Computed properties of CrRh2Ge (I4/mmm)

This crystal was derived from CrRh2Sn (I4/mmm) by replacing Sn by Ge.

How was it computed?
Structure relaxed by PBEsol in the program VASP. Relaxed separately: the machine-learned potential MACE-MPA-0 and LDA (GPAW).

Computing times, on virtual CPUs of a shared Intel Xeon server
Method | k-points | One run
PBEsol (VASP) | 9×9×5 | not given
LDA (GPAW) | 9×9×5 | 2.4 min on 4 CPUs
MS0 (VASP) | 9×9×5 | not given
rSCAN (GPAW) | 9×9×5 | 4 min on 8 CPUs
HSE06 (VASP) | 5×5×3 | not given
MACE-MPA-0 | n/a | under 1 s on 1 CPU
PBEsol+DMFT (w2dynamics) | 16×16×16 | not given
One run is the wall time to compute the 8-atom cell from scratch, at fixed geometry with those k-points, plus any analysis of its bands, orbitals and charges, which differs between methods. DMFT's k-points and times are for primitive cells, which can have fewer atoms, and one run covers its bands and all the iterations of its loop.

Bulk CrRh2Ge was computed with one antiparallel order, which can lower its symmetry. At its relaxed geometry under PBEsol, the parallel order ends about 100 meV per magnetic atom higher, and no other order was tried.

Where are the atoms?
{"space_group": "I4/mmm (No. 139)", "abc_angstrom": [3.875, 3.875, 7.066], "angles": [90, 90, 90], "sites": [["Cr", "2a", 0, 0, 0], ["Rh", "4d", 0, 0.5, 0.25], ["Ge", "2b", 0, 0, 0.5]]}

What does the calculation predict?
Method | Formation energy (eV/atom) | Volume per atom (Å³) | Bulk modulus (GPa)
PBEsol | −0.371 | 13.26 | n/a
MACE-MPA-0 | −0.332 | 13.83 | 207
LDA | −0.316 | 12.98 | n/a

It has no band gap in PBEsol. Dynamical mean-field theory (PBEsol+DMFT in w2dynamics; U = 4.5 eV and J = 0.7 eV on Cr d; U = 4.5 eV and J = 0.67 eV on Rh d) describes the paramagnet at 600 K. Such results depend on U and J. The paramagnet is a bad metal, in which d electrons of Cr scatter too strongly to form quasiparticles, so it has no mass enhancement. It has unscreened d moments of up to 2.7 μB.

What is known of its stability?
At 0 K, MACE-MPA-0 finds it unstable, with imaginary vibration in a supercell of 32 atoms (down to 65i cm⁻¹).